Computed properties of InGa2BSb4 (Pmm2)

This crystal was modelled from InGa2AlSb4 (Pmm2; itself made from GaSb by substitution) by replacing Al by B.

How was it computed?
We optimised the atoms and lattice with plane-wave PBEsol, keeping the symmetry. For comparison we relaxed it with the machine-learned potential PET-OMat-S.

Computing times, on virtual CPUs of a shared Intel Xeon (Granite Rapids) server
Method | k-points | One run
PBEsol | 8×8×3 | 2.3 min on 2 CPUs
PET-OMat-S | n/a | under 1 s on 1 CPU
One run is the wall time to compute the 8-atom cell from scratch, at fixed geometry with those k-points, plus any analysis of its bands, orbitals and charges, which differs between methods.

What does the calculation predict?
Property | Method and value
Formation energy (eV/atom) | PBEsol gives 0.150, PET-OMat-S gives 0.129
Volume per atom (Å³) | PBEsol gives 26.96, PET-OMat-S gives 28.25
Bulk modulus (GPa) | PET-OMat-S gives 50

It has no band gap in PBEsol.

What is known of its stability?
At 0 K, PET-OMat-S finds no imaginary vibration in a supercell of 32 atoms. In PBEsol it is unstable against its elements.

Where are the atoms?
The crystal is orthorhombic (Pmm2). Its primitive cell in POSCAR format:
InGa2BSb4
1.0
4.1928 0 0
0 4.2033 0
0 0 12.2384
B Ga In Sb
1 2 1 4
Direct
0 0 0.0091
0 0 0.491
0.5 0.5 0.2351
0.5 0.5 0.7643
0 0.5 0.9122
0.5 0 0.6184
0 0.5 0.3629
0.5 0 0.1069

In has 4 Sb at 2.76 to 2.77 Å; Ga has 4 Sb at 2.61 to 2.62 Å; B has 4 Sb at 2.41 Å.